Crystal record: Ca2ScNbO6 (Fm-3m)

Ca2ScNbO6 was derived from Ba2ScNbO6 (Fm-3m) by replacing Ba by Ca.

The geometry is from HSE06 (our DFT code, 420 eV cutoff) under symmetry constraints. Single-point runs followed with the hybrid RS-DDH (VASP). Values from r2SCAN (our DFT code) and the machine-learned potential MACE-MPA-0 follow a separate relaxation.

Computing times, on virtual CPUs of a shared AMD EPYC server
Method | k-points | One run
HSE06 (our DFT code) | 6×6×6 | 54 s on 4 CPUs
r2SCAN (our DFT code) | 6×6×6 | 20 s on 1 CPU
r2SCAN (our DFT code, second run) | 6×6×6 | 33 s on 1 CPU
RS-DDH (VASP) | 3×3×3 | not given
HSE06+BSE (VASP) | 5×5×5 | not given
MACE-MPA-0 | n/a | under 1 s on 1 CPU
One run is the wall time to compute the 10-atom cell from scratch, at fixed geometry with those k-points, plus any analysis of its bands, orbitals and charges, which differs between methods. One run of RS-DDH (VASP) leaves out the run for its permittivity. The time of a method with +BSE in its name includes its semilocal bands and screening, but not the run whose gap it borrows.

A machine-learned potential finds that this structure, once disturbed, distorts and gains at least 142 meV per atom. RS-DDH is a range-separated dielectric-dependent hybrid on PBE, with a quarter of exact exchange within the Thomas-Fermi range and a share 1/ε∞ beyond it. By the cell's electronic permittivity in r2SCAN, 1/ε∞ is 22.2%.

The crystal is cubic (Fm-3m). Its primitive cell in POSCAR format:
Ca2ScNbO6
1.0
0 3.9944 3.9944
3.9944 0 3.9944
3.9944 3.9944 0
O Sc Nb Ca
6 1 1 2
Direct
0.7445 0.2555 0.2555
0.2555 0.7445 0.7445
0.2555 0.7445 0.2555
0.7445 0.2555 0.7445
0.2555 0.2555 0.7445
0.7445 0.7445 0.2555
0 0 0
0.5 0.5 0.5
0.25 0.25 0.25
0.75 0.75 0.75

Sc has 6 O at 2.04 Å; Nb has 6 O at 1.95 Å.

Property | HSE06 | r2SCAN | MACE-MPA-0 | RS-DDH
Band gap (eV) | 4.34 | 3.28 | n/a | 4.85
Formation energy (eV/atom) | −3.121 | −3.283 | −3.110 | n/a
Volume per atom (Å³) | 12.75 | 12.82 | 13.26 | n/a
Harmonic-mean electron mass (m_e) | n/a | 0.606 | n/a | n/a
Highest TO phonon at Γ (cm⁻¹) | 915 | 903 | 862 | n/a

In HSE06 the gap is direct. Excitons were added by the Bethe-Salpeter equation (HSE06+BSE, in VASP), on PBEsol bands moved rigidly to the gap of HSE06. In tests, such excitons' binding energies lay up to 35% above those of published calculations. The ions are held still. In a polar crystal their screening weakens the real binding, at times severalfold if it is well under 1 eV. The equation's k-mesh and limited bands can put its refractive index 5% off, or 10% near the absorption edge. HSE06's gap is often 1 to 3 eV too narrow in a wide-gap crystal, and about 1 eV in a thin film, which puts the excitons too low by as much, and an index up to 15% too high. In HSE06+BSE, the lowest direct exciton's binding energy is 0.48 eV and the mean refractive index at 589 nm is 2.28. The binding energy counts from the smallest direct gap, and that exciton is dark or weak.

A sample of this composition has been made, with a cell that fits P21/c (Barnes et al., 2006).

At 0 K, HSE06 finds it unstable, with imaginary vibration at the zone centre (down to 227i cm⁻¹).